Relaxed structures: Sc3Rh2PdGa3

One point defect at a time was put into Sc3Rh2PdGa3: Pd-on-Sc antisite; Sc-on-Ga antisite; Rh-on-Ga antisite. The perfect cell has 27 atoms. Its lattice was held, and the atoms relaxed.

Sc3Rh2PdGa3 (P31m), relaxed in r2SCAN:
{"group": "P31m", "cell": {"a": 7.19, "c": 3.382}, "sites": [["Ga", "3c", 0, 0.2734, 0.5002], ["Pd", "1a", 0, 0, 0.0005], ["Rh", "2b", "1/3", "2/3", 0.4995], ["Sc", "3c", 0, 0.5991, 0]]}

Sc3Rh2PdGa3 (P31m), relaxed in PBEsol:
{"group": "P31m", "cell": {"a": 7.163, "c": 3.335}, "sites": [["Ga", "3c", 0, 0.2743, 0.5001], ["Pd", "1a", 0, 0, 0.0004], ["Rh", "2b", "1/3", "2/3", 0.4996], ["Sc", "3c", 0, 0.6002, 0]]}

A neutral Pd-on-Sc antisite in Sc3Rh2PdGa3 (P31m), 27-atom cell, relaxed in r2SCAN:
27
Lattice="7.1897 0 3.3821 -3.5948 6.2264 3.3821 -3.5948 -6.2264 3.3821" pbc="T T T"
Sc -1.361 -2.392 3.406
Sc 2.931 0 3.448
Sc -1.361 2.392 3.406
Pd 0.058 0 3.569
Ga -2.621 -4.72 4.903
Rh -0.038 -4.072 4.925
Rh -0.038 4.072 4.925
Ga -2.621 4.72 4.903
Rh -3.506 -2.239 5.091
Ga 5.318 0 5.106
Rh -3.506 2.239 5.091
Rh 3.643 -2.048 5.207
Ga 1.059 -1.72 5.197
Ga 1.059 1.72 5.197
Rh 3.643 2.048 5.207
Ga -2.163 0 5.378
Pd -4.622 0 6.702
Sc 2.079 -3.789 6.76
Sc -1.327 -2.625 6.79
Pd 0.007 0 6.807
Sc 2.942 0 6.841
Sc -1.327 2.625 6.79
Sc 2.079 3.789 6.76
Ga -2.269 0 8.081
Ga 1.12 -1.712 8.5
Ga 1.12 1.712 8.5
Pd -0.297 0 9.782

A neutral Pd-on-Sc antisite in Sc3Rh2PdGa3 (P31m), 27-atom cell, relaxed in PBEsol:
27
Lattice="7.1625 0 3.3354 -3.5813 6.2029 3.3354 -3.5813 -6.2029 3.3354" pbc="T T T"
Sc -1.364 -2.388 3.365
Sc 2.903 0 3.383
Sc -1.364 2.388 3.365
Pd 0.032 0 3.536
Ga -2.612 -4.692 4.855
Rh -0.033 -4.067 4.868
Rh -0.033 4.067 4.868
Ga -2.612 4.692 4.855
Rh -3.505 -2.217 5.026
Ga 5.289 0 5.035
Rh -3.505 2.217 5.026
Rh 3.629 -2.04 5.118
Ga 1.056 -1.719 5.116
Ga 1.056 1.719 5.116
Rh 3.629 2.04 5.118
Ga -2.143 0 5.276
Pd -4.581 0 6.608
Sc 2.084 -3.777 6.662
Sc -1.325 -2.597 6.692
Pd 0.007 0 6.707
Sc 2.917 0 6.746
Sc -1.325 2.597 6.692
Sc 2.084 3.777 6.662
Ga -2.241 0 7.989
Ga 1.11 -1.713 8.376
Ga 1.11 1.713 8.376
Pd -0.265 0 9.661

A neutral Sc-on-Ga antisite in Sc3Rh2PdGa3 (P31m), 27-atom cell, relaxed in r2SCAN:
27
Lattice="7.1897 0 3.3821 -3.5948 6.2264 3.3821 -3.5948 -6.2264 3.3821" pbc="T T T"
Pd 0.032 0 0.341
Sc -1.52 -2.504 3.37
Pd -0.14 0 3.399
Sc 2.745 0 3.393
Sc -1.52 2.504 3.37
Ga 1.014 -1.814 4.891
Ga 1.014 1.814 4.891
Rh 0.062 -4.249 5.038
Rh 3.611 -2.118 5.02
Ga 5.1 0 5.029
Rh 3.611 2.118 5.02
Rh 0.062 4.249 5.038
Ga -2.061 0 5.141
Ga -2.612 -4.439 5.208
Rh -3.642 -2.048 5.165
Rh -3.642 2.048 5.165
Ga -2.612 4.439 5.208
Pd 0.13 0 6.434
Sc -1.286 -2.513 6.671
Sc -1.286 2.513 6.671
Sc 2.195 -3.568 6.822
Sc -4.441 0 6.781
Sc 2.874 0 6.779
Sc 2.195 3.568 6.822
Ga 0.895 -1.566 8.486
Sc -1.677 0 8.483
Ga 0.895 1.566 8.486

A neutral Sc-on-Ga antisite in Sc3Rh2PdGa3 (P31m), 27-atom cell, relaxed in PBEsol:
27
Lattice="7.1625 0 3.3354 -3.5813 6.2029 3.3354 -3.5813 -6.2029 3.3354" pbc="T T T"
Pd 0.032 0 0.331
Sc -1.508 -2.486 3.326
Sc 2.739 0 3.347
Sc -1.508 2.486 3.326
Pd -0.125 0 3.354
Ga 1.019 -1.808 4.829
Ga 1.019 1.808 4.829
Rh 0.057 -4.224 4.969
Rh 3.6 -2.106 4.953
Ga 5.083 0 4.972
Rh 3.6 2.106 4.953
Rh 0.057 4.224 4.969
Ga -2.596 -4.42 5.131
Rh -3.628 -2.042 5.088
Ga -2.06 0 5.063
Rh -3.628 2.042 5.088
Ga -2.596 4.42 5.131
Pd 0.124 0 6.345
Sc -1.284 -2.493 6.581
Sc -1.284 2.493 6.581
Sc 2.185 -3.57 6.727
Sc -4.426 0 6.689
Sc 2.854 0 6.681
Sc 2.185 3.57 6.727
Ga 0.891 -1.566 8.368
Sc -1.692 0 8.362
Ga 0.891 1.566 8.368

A neutral Rh-on-Ga antisite in Sc3Rh2PdGa3 (P31m), 27-atom cell, relaxed in r2SCAN:
27
Lattice="7.1897 0 3.3821 -3.5948 6.2264 3.3821 -3.5948 -6.2264 3.3821" pbc="T T T"
Pd 0.198 0 0.426
Sc 2.976 0 3.321
Sc -1.556 -2.511 3.396
Pd -0.061 0 3.405
Sc -1.556 2.511 3.396
Ga 1.067 -1.833 4.872
Ga 1.067 1.833 4.872
Rh 3.621 -2.166 4.992
Ga -2.095 0 4.992
Rh 3.621 2.166 4.992
Rh -0.056 -4.104 5.131
Rh -3.746 -2.055 5.085
Ga 5.159 0 5.065
Rh -3.746 2.055 5.085
Rh -0.056 4.104 5.131
Ga -2.587 -4.37 5.302
Ga -2.587 4.37 5.302
Pd 0.162 0 6.338
Sc 2.154 -3.824 6.741
Sc 2.863 0 6.692
Sc 2.154 3.824 6.741
Sc -1.448 -2.203 6.786
Sc -1.448 2.203 6.786
Sc -4.203 0 6.857
Ga 0.851 -1.486 8.459
Rh -1.597 0 8.497
Ga 0.851 1.486 8.459

A neutral Rh-on-Ga antisite in Sc3Rh2PdGa3 (P31m), 27-atom cell, relaxed in PBEsol:
27
Lattice="7.1625 0 3.3354 -3.5813 6.2029 3.3354 -3.5813 -6.2029 3.3354" pbc="T T T"
Pd 0.192 0 0.404
Sc -1.537 -2.498 3.344
Sc 2.941 0 3.281
Sc -1.537 2.498 3.344
Pd -0.051 0 3.353
Ga 1.053 -1.829 4.823
Ga 1.053 1.829 4.823
Rh 3.599 -2.146 4.928
Ga -2.082 0 4.918
Rh 3.599 2.146 4.928
Rh -3.716 -2.044 5.008
Ga 5.137 0 4.991
Rh -3.716 2.044 5.008
Rh -0.05 -4.102 5.061
Rh -0.05 4.102 5.061
Ga -2.576 -4.353 5.214
Ga -2.576 4.353 5.214
Pd 0.143 0 6.269
Sc 2.842 0 6.597
Sc 2.154 -3.81 6.653
Sc -1.44 -2.205 6.693
Sc -1.44 2.205 6.693
Sc 2.154 3.81 6.653
Sc -4.195 0 6.759
Ga 0.857 -1.502 8.34
Ga 0.857 1.502 8.34
Rh -1.615 0 8.388
